Relaxed structures: Sc3ZrO6

In Sc3ZrO6, one O atom in 24 (site 2 of 6) was replaced by N, As or Br. All runs used one cell of 40 atoms, in which the atoms and the lattice relaxed.

Sc3ZrO6 (P21/m), relaxed in r2SCAN+D3(BJ):
{"group": "P2_1/m", "cell": {"a": 8.48, "b": 3.104, "c": 8.708, "beta": 107.0}, "sites": [["O", "2e", 0.0311, 0.75, 0.3925], ["O", "2e", 0.0973, 0.75, 0.934], ["O", "2e", 0.2379, 0.25, 0.2759], ["O", "2e", 0.3129, 0.25, 0.7533], ["O", "2e", 0.3843, 0.75, 0.5346], ["O", "2e", 0.421, 0.25, 0.0926], ["Sc", "2e", 0.0669, 0.75, 0.169], ["Sc", "2e", 0.1782, 0.25, 0.5093], ["Sc", "2e", 0.3307, 0.75, 0.9167], ["Zr", "2e", 0.4509, 0.75, 0.3082]]}

N substituting for O (site 2 of 6) in Sc3ZrO6 (P21/m), 1 in 24, relaxed in r2SCAN:
40
Lattice="0 -6.2353 0 8.5377 0 -0.0093 -2.5757 3.1176 8.3407" pbc="T T T"
O 7.515 -5.431 0.561
O 7.515 -2.363 0.561
Sc 5.493 -5.457 0.698
Sc 5.493 -2.337 0.698
O 3.366 -5.443 0.788
O 3.366 -2.351 0.788
Sc 0.12 -3.897 1.407
Sc 0.134 -0.779 1.353
O 5.229 -3.897 2.062
O 5.219 -0.779 2.057
O 1.335 -2.347 2.314
O 1.335 0.788 2.314
Zr 3.055 -3.897 2.564
Zr 3.05 -0.779 2.559
O -0.731 -3.897 3.283
O -0.731 -0.779 3.291
O 4.031 -2.339 3.852
O 4.031 0.78 3.852
Sc 5.756 -3.897 4.091
Sc 5.752 -0.779 4.094
Sc 0.198 -2.332 4.24
Sc 0.198 0.774 4.24
O 1.93 -3.897 4.475
O 1.932 -0.779 4.463
O 6.69 -2.334 5.037
O 6.69 0.775 5.037
Zr 2.907 -2.337 5.767
Zr 2.907 0.778 5.767
O 4.621 -3.897 6.007
O 4.605 -0.779 6.009
O 0.753 -2.324 6.268
O 0.753 0.765 6.268
Sc 5.882 -2.368 6.948
Sc 5.882 0.809 6.948
Sc 0.459 -0.779 7.636
O 2.602 -0.779 7.558
Sc 0.423 2.338 7.628
O 2.624 2.338 7.552
O -1.57 -0.779 7.798
N -1.578 2.338 7.8

N substituting for O (site 2 of 6) in Sc3ZrO6 (P21/m), 1 in 24, relaxed in PBEsol:
40
Lattice="0 -6.2022 0 8.4874 0 -0.0101 -2.5614 3.1011 8.2919" pbc="T T T"
O 7.474 -5.402 0.556
O 7.474 -2.35 0.556
Sc 5.462 -5.428 0.688
Sc 5.462 -2.325 0.688
O 3.341 -5.415 0.787
O 3.341 -2.338 0.787
Sc 0.137 -0.775 1.346
Sc 0.127 -3.876 1.398
O 5.194 -3.876 2.049
O 5.183 -0.775 2.044
O 1.337 -2.334 2.304
O 1.337 0.783 2.304
Zr 3.039 -3.876 2.545
Zr 3.033 -0.775 2.539
O -0.731 -3.876 3.261
O -0.732 -0.775 3.269
O 4.005 -2.326 3.825
O 4.005 0.776 3.825
Sc 5.722 -3.876 4.065
Sc 5.717 -0.775 4.067
Sc 0.197 -2.32 4.217
Sc 0.197 0.77 4.217
O 1.921 -0.775 4.44
O 1.92 -3.876 4.452
O 6.654 -2.322 5.009
O 6.654 0.771 5.009
Zr 2.888 -2.325 5.736
Zr 2.888 0.774 5.736
O 4.586 -3.876 5.969
O 4.569 -0.775 5.97
O 0.751 -2.312 6.231
O 0.751 0.762 6.231
Sc 5.84 -2.355 6.908
Sc 5.84 0.804 6.908
O 2.59 -0.775 7.507
O 2.612 2.326 7.502
Sc 0.453 -0.775 7.595
Sc 0.42 2.326 7.587
O -1.563 -0.775 7.753
N -1.572 2.326 7.756

N substituting for O (site 2 of 6) in Sc3ZrO6 (P21/m), 1 in 24, relaxed in r2SCAN+D3(BJ):
40
Lattice="0 -6.2121 0 8.5074 0 -0.0115 -2.5688 3.1061 8.3171" pbc="T T T"
O 7.488 -5.411 0.554
O 7.488 -2.354 0.554
Sc 5.474 -5.437 0.693
Sc 5.474 -2.328 0.693
O 3.351 -5.423 0.785
O 3.351 -2.342 0.785
Sc 0.131 -0.777 1.35
Sc 0.119 -3.883 1.403
O 5.201 -0.777 2.049
O 5.212 -3.883 2.054
O 1.329 -2.337 2.307
O 1.329 0.784 2.307
Zr 3.038 -0.777 2.548
Zr 3.043 -3.883 2.554
O -0.736 -3.883 3.27
O -0.736 -0.777 3.277
O 4.019 -2.33 3.84
O 4.019 0.777 3.84
Sc 5.736 -3.883 4.077
Sc 5.732 -0.777 4.079
Sc 0.195 -2.324 4.228
Sc 0.195 0.771 4.228
O 1.92 -0.777 4.449
O 1.919 -3.883 4.461
O 6.672 -2.325 5.024
O 6.672 0.772 5.024
Zr 2.896 -2.328 5.751
Zr 2.896 0.775 5.751
O 4.603 -3.883 5.989
O 4.588 -0.777 5.992
O 0.746 -2.316 6.25
O 0.746 0.763 6.25
Sc 5.859 -2.359 6.927
Sc 5.859 0.806 6.927
O 2.593 -0.777 7.534
O 2.615 2.33 7.528
Sc 0.454 -0.777 7.614
Sc 0.419 2.33 7.606
O -1.565 -0.777 7.778
N -1.574 2.33 7.78

N substituting for O (site 2 of 6) in Sc3ZrO6 (P21/m), 1 in 24, relaxed in HSE06:
40
Lattice="0 -6.2179 0 8.5182 0 0.0019 -2.5589 3.1089 8.3269" pbc="T T T"
O 7.499 -5.416 0.575
O 7.499 -2.356 0.575
Sc 5.476 -5.442 0.706
Sc 5.476 -2.331 0.706
O 3.36 -5.427 0.785
O 3.36 -2.346 0.785
Sc 0.137 -0.777 1.35
Sc 0.121 -3.886 1.405
O 5.215 -3.886 2.067
O 5.205 -0.777 2.062
O 1.331 -2.342 2.307
O 1.331 0.787 2.307
Zr 3.052 -3.886 2.571
Zr 3.048 -0.777 2.566
O -0.722 -3.886 3.281
O -0.72 -0.777 3.288
O 4.031 -2.333 3.859
O 4.031 0.778 3.859
Sc 5.746 -3.886 4.099
Sc 5.741 -0.777 4.102
Sc 0.205 -2.326 4.23
Sc 0.205 0.772 4.23
O 1.929 -3.886 4.465
O 1.931 -0.777 4.452
O 6.678 -2.328 5.036
O 6.678 0.773 5.036
Zr 2.907 -2.331 5.757
Zr 2.907 0.776 5.757
O 4.621 -3.886 6.01
O 4.606 -0.777 6.012
O 0.764 -2.317 6.26
O 0.764 0.763 6.26
Sc 5.877 -2.362 6.948
Sc 5.877 0.808 6.948
Sc 0.472 -0.777 7.625
O 2.606 -0.777 7.559
Sc 0.435 2.332 7.617
O 2.627 2.332 7.554
O -1.557 -0.777 7.783
N -1.565 2.332 7.785

As substituting for O (site 2 of 6) in Sc3ZrO6 (P21/m), 1 in 24, relaxed in r2SCAN:
40
Lattice="0 -6.3515 0 8.9052 0 -0.0145 -2.6918 3.1757 8.2521" pbc="T T T"
O 7.741 -5.385 0.538
O 7.741 -2.555 0.538
Sc 5.709 -5.49 0.693
Sc 5.709 -2.45 0.693
O 3.623 -5.553 0.872
O 3.623 -2.387 0.872
Sc 0.241 -3.97 1.37
Sc 8.186 -0.794 1.472
O 6.076 -0.794 1.93
O 5.48 -3.97 2.095
O 1.43 -5.426 2.395
O 1.43 -2.513 2.395
Zr 2.754 -0.794 2.353
Zr 3.226 -3.97 2.55
O -0.677 -3.97 3.323
O -0.597 -0.794 3.44
O 4.092 -2.247 3.659
O 4.092 0.659 3.659
Sc 5.846 -0.794 3.985
Sc 6.121 -3.97 4.051
Sc 0.312 -2.394 4.214
Sc 0.312 0.807 4.214
O 1.991 -0.794 4.394
O 2.115 -3.97 4.495
O 6.833 -2.326 4.929
O 6.833 0.738 4.929
Zr 3.074 -2.323 5.617
Zr 3.074 0.735 5.617
O 4.802 -3.97 5.831
O 4.732 -0.794 5.913
O 0.873 -2.337 6.209
O 0.873 0.749 6.209
Sc 5.972 -2.319 6.81
Sc 5.972 0.731 6.81
Sc 0.824 2.382 7.417
O 2.672 -0.794 7.479
O 2.842 2.382 7.469
O -1.696 -0.794 7.614
Sc 0.4 -0.794 7.581
As -1.483 2.382 8.106

As substituting for O (site 2 of 6) in Sc3ZrO6 (P21/m), 1 in 24, relaxed in PBEsol:
40
Lattice="0 -6.3018 0 8.847 0 -0.0118 -2.6718 3.1509 8.2133" pbc="T T T"
O 7.692 -5.343 0.532
O 7.692 -2.534 0.532
Sc 5.673 -5.448 0.68
Sc 5.673 -2.429 0.68
O 3.592 -5.504 0.869
O 3.592 -2.373 0.869
Sc 0.25 -3.939 1.364
Sc 8.133 -0.788 1.478
O 6.032 -0.788 1.921
O 5.442 -3.939 2.075
Zr 2.763 -0.788 2.349
O 1.419 -2.486 2.383
O 1.419 0.911 2.383
Zr 3.203 -3.939 2.526
O -0.682 -3.939 3.294
O -0.616 -0.788 3.442
O 4.077 -2.24 3.646
O 4.077 0.665 3.646
Sc 6.064 -3.939 4.027
Sc 5.825 -0.788 3.972
Sc 0.309 -2.381 4.197
Sc 0.309 0.805 4.197
O 1.991 -0.788 4.382
O 2.091 -3.939 4.467
O 6.795 -2.318 4.918
O 6.795 0.742 4.918
Zr 3.054 -2.318 5.597
Zr 3.054 0.742 5.597
O 4.756 -3.939 5.812
O 4.695 -0.788 5.881
O 0.878 -2.318 6.179
O 0.878 0.743 6.179
Sc 5.932 -2.305 6.785
Sc 5.932 0.73 6.785
O 2.663 -0.788 7.427
Sc 0.819 2.363 7.387
O 2.834 2.363 7.426
O -1.685 -0.788 7.574
Sc 0.391 -0.788 7.553
As -1.466 2.363 8.088

As substituting for O (site 2 of 6) in Sc3ZrO6 (P21/m), 1 in 24, relaxed in r2SCAN+D3(BJ):
40
Lattice="0 -6.3259 0 8.8398 0 -0.0163 -2.6737 3.163 8.2428" pbc="T T T"
O 7.691 -5.366 0.531
O 7.691 -2.541 0.531
Sc 5.671 -5.47 0.688
Sc 5.671 -2.438 0.688
O 3.59 -5.528 0.87
O 3.59 -2.38 0.87
Sc 0.236 -3.954 1.37
Sc 8.15 -0.791 1.477
O 6.029 -0.791 1.924
O 5.442 -3.954 2.082
O 1.395 -2.485 2.39
Zr 2.744 -0.791 2.352
O 1.395 0.904 2.39
Zr 3.196 -3.954 2.542
O -0.694 -3.954 3.304
O -0.636 -0.791 3.452
O 4.078 -2.246 3.655
O 4.078 0.664 3.655
Sc 6.055 -3.954 4.041
Sc 5.845 -0.791 3.979
Sc 0.282 -2.388 4.218
Sc 0.282 0.807 4.218
O 1.972 -0.791 4.388
O 2.083 -3.954 4.48
O 6.807 -2.332 4.934
O 6.807 0.75 4.934
Zr 3.05 -2.316 5.608
Zr 3.05 0.734 5.608
O 4.762 -3.954 5.824
O 4.705 -0.791 5.896
O 0.864 -2.327 6.201
O 0.864 0.746 6.201
Sc 5.931 -2.313 6.803
Sc 5.931 0.731 6.803
Sc 0.818 2.372 7.407
O 2.659 -0.791 7.462
O 2.831 2.372 7.459
O -1.683 -0.791 7.605
Sc 0.394 -0.791 7.577
As -1.468 2.372 8.094

As substituting for O (site 2 of 6) in Sc3ZrO6 (P21/m), 1 in 24, relaxed in HSE06:
40
Lattice="0 -6.3392 0 8.9732 0 -0.0113 -2.7095 3.1696 8.2092" pbc="T T T"
O 7.789 -5.369 0.546
O 7.789 -2.555 0.546
Sc 5.746 -5.478 0.698
Sc 5.746 -2.446 0.698
O 3.659 -5.547 0.87
O 3.659 -2.377 0.87
Sc 0.253 -3.962 1.354
Sc 8.214 -0.792 1.459
O 6.132 -0.792 1.933
O 5.515 -3.962 2.108
Zr 2.763 -0.792 2.326
O 1.483 -5.384 2.371
O 1.483 -2.54 2.371
Zr 3.258 -3.962 2.555
O -0.643 -3.962 3.332
O -0.517 -0.792 3.397
O 4.089 -2.22 3.635
O 4.089 0.636 3.635
Sc 6.223 -3.962 4.037
Sc 5.794 -0.792 3.971
Sc 0.383 -2.384 4.17
Sc 0.383 0.799 4.17
O 2 -0.792 4.361
O 2.145 -3.962 4.485
O 6.833 -2.291 4.886
O 6.833 0.706 4.886
Zr 3.096 -2.294 5.591
Zr 3.096 0.709 5.591
O 4.854 -3.962 5.809
O 4.761 -0.792 5.917
O 0.881 -2.325 6.181
O 0.881 0.74 6.181
Sc 6.008 -2.314 6.77
Sc 6.008 0.729 6.77
Sc 0.836 2.377 7.375
O 2.848 2.377 7.444
Sc 0.401 -0.792 7.535
O 2.682 -0.792 7.467
O -1.714 -0.792 7.576
As -1.493 2.377 8.069

Br substituting for O (site 2 of 6) in Sc3ZrO6 (P21/m), 1 in 24, relaxed in r2SCAN:
40
Lattice="0 -6.3859 0 8.7644 0 0.025 -2.6104 3.1929 8.2889" pbc="T T T"
O 7.749 -5.491 0.605
O 7.749 -2.491 0.605
Sc 5.708 -5.532 0.704
Sc 5.708 -2.45 0.704
O 3.572 -5.711 0.897
O 3.572 -2.271 0.897
Sc 0.328 -3.991 1.362
Sc -0.516 -0.798 1.639
O 6.076 -0.798 1.976
O 5.397 -3.991 2.075
O 1.296 -2.313 2.358
O 1.296 0.716 2.358
Zr 3.176 -3.991 2.526
Zr 2.854 -0.798 2.533
O -0.655 -3.991 3.326
O -0.674 -0.798 3.579
O 4.061 -2.238 3.682
O 4.061 0.642 3.682
Sc 5.903 -0.798 4.033
Sc 5.993 -3.991 4.073
Sc 0.28 -2.426 4.291
Sc 0.28 0.829 4.291
O 2.04 -3.991 4.432
O 1.949 -0.798 4.495
O 6.759 -2.395 5.026
O 6.759 0.799 5.026
Zr 3.024 -2.37 5.661
Zr 3.024 0.774 5.661
O 4.713 -3.991 5.82
O 4.646 -0.798 5.878
O 0.847 -2.41 6.3
O 0.847 0.814 6.3
Sc 5.729 -2.282 6.818
Sc 5.729 0.686 6.818
O -1.68 -0.798 7.583
O 2.64 -0.798 7.556
Sc 0.968 2.395 7.569
O 2.906 2.395 7.557
Sc 0.427 -0.798 7.699
Br -1.465 2.395 7.884

Br substituting for O (site 2 of 6) in Sc3ZrO6 (P21/m), 1 in 24, relaxed in PBEsol:
40
Lattice="0 -6.3235 0 8.7148 0 0.0332 -2.5878 3.1617 8.2521" pbc="T T T"
O 7.705 -5.435 0.605
O 7.705 -2.47 0.605
Sc 5.675 -5.479 0.696
Sc 5.675 -2.425 0.696
O 3.54 -5.633 0.894
O 3.54 -2.271 0.894
Sc 0.317 -3.952 1.361
Sc 8.197 -0.79 1.662
O 6.035 -0.79 1.973
O 5.36 -3.952 2.064
O 1.299 -2.307 2.347
O 1.299 0.726 2.347
Zr 3.159 -3.952 2.522
Zr 2.853 -0.79 2.523
O -0.665 -3.952 3.295
O -0.674 -0.79 3.561
O 4.058 -2.23 3.683
O 4.058 0.649 3.683
Sc 5.871 -0.79 4.025
Sc 5.941 -3.952 4.06
Sc 0.277 -2.407 4.272
Sc 0.277 0.826 4.272
O 2.03 -3.952 4.417
O 1.946 -0.79 4.474
O 6.74 -2.377 5.022
O 6.74 0.796 5.022
Zr 3.006 -2.35 5.647
Zr 3.006 0.769 5.647
O 4.683 -3.952 5.813
O 4.62 -0.79 5.867
O 0.852 -2.385 6.268
O 0.852 0.804 6.268
Sc 5.714 -2.262 6.798
Sc 5.714 0.682 6.798
O 2.637 -0.79 7.501
Sc 0.967 2.371 7.543
O 2.905 2.371 7.523
O -1.652 -0.79 7.556
Sc 0.441 -0.79 7.662
Br -1.446 2.371 7.872

Br substituting for O (site 2 of 6) in Sc3ZrO6 (P21/m), 1 in 24, relaxed in r2SCAN+D3(BJ):
40
Lattice="0 -6.3573 0 8.7234 0 0.0253 -2.5979 3.1786 8.2705" pbc="T T T"
O 7.715 -5.467 0.601
O 7.715 -2.48 0.601
Sc 5.683 -5.508 0.703
Sc 5.683 -2.438 0.703
O 3.552 -5.682 0.894
O 3.552 -2.265 0.894
Sc 0.325 -3.973 1.358
Sc -0.502 -0.795 1.638
O 6.041 -0.795 1.973
O 5.371 -3.973 2.066
O 1.286 -2.299 2.35
O 1.286 0.71 2.35
Zr 3.156 -3.973 2.52
Zr 2.847 -0.795 2.526
O -0.662 -3.973 3.305
O -0.678 -0.795 3.572
O 4.053 -2.234 3.677
O 4.053 0.644 3.677
Sc 5.877 -0.795 4.027
Sc 5.955 -3.973 4.061
Sc 0.269 -2.418 4.286
Sc 0.269 0.828 4.286
O 2.021 -3.973 4.421
O 1.939 -0.795 4.484
O 6.741 -2.39 5.021
O 6.741 0.8 5.021
Zr 3.008 -2.36 5.653
Zr 3.008 0.771 5.653
O 4.691 -3.973 5.81
O 4.627 -0.795 5.863
O 0.84 -2.397 6.287
O 0.84 0.808 6.287
Sc 5.705 -2.275 6.805
Sc 5.705 0.685 6.805
O 2.634 -0.795 7.533
O 2.899 2.384 7.54
O -1.668 -0.795 7.565
Sc 0.963 2.384 7.553
Sc 0.424 -0.795 7.684
Br -1.455 2.384 7.869

Br substituting for O (site 2 of 6) in Sc3ZrO6 (P21/m), 1 in 24, relaxed in HSE06:
40
Lattice="0 -6.3791 0 8.7533 0 0.0276 -2.6047 3.1896 8.2728" pbc="T T T"
O 7.74 -5.49 0.606
O 7.74 -2.484 0.606
Sc 5.699 -5.528 0.715
Sc 5.699 -2.446 0.715
O 3.573 -5.718 0.896
O 3.573 -2.256 0.896
Sc 0.335 -3.987 1.353
Sc -0.51 -0.797 1.639
O 6.077 -0.797 1.981
O 5.39 -3.987 2.081
O 1.292 -2.3 2.345
O 1.292 0.705 2.345
Zr 3.17 -3.987 2.519
Zr 2.846 -0.797 2.533
O -0.642 -3.987 3.328
O -0.667 -0.797 3.577
O 4.047 -2.225 3.672
O 4.047 0.63 3.672
Sc 5.895 -0.797 4.031
Sc 5.995 -3.987 4.073
Sc 0.301 -2.42 4.275
Sc 0.301 0.825 4.275
O 2.029 -3.987 4.41
O 1.938 -0.797 4.478
O 6.734 -2.39 5.015
O 6.734 0.795 5.015
Zr 3.024 -2.37 5.64
Zr 3.024 0.775 5.64
O 4.713 -3.987 5.814
O 4.642 -0.797 5.875
O 0.855 -2.406 6.29
O 0.855 0.811 6.29
Sc 5.713 -2.282 6.804
Sc 5.713 0.687 6.804
Sc 0.977 2.392 7.55
O -1.682 -0.797 7.567
O 2.636 -0.797 7.574
O 2.906 2.392 7.566
Sc 0.432 -0.797 7.686
Br -1.46 2.392 7.859
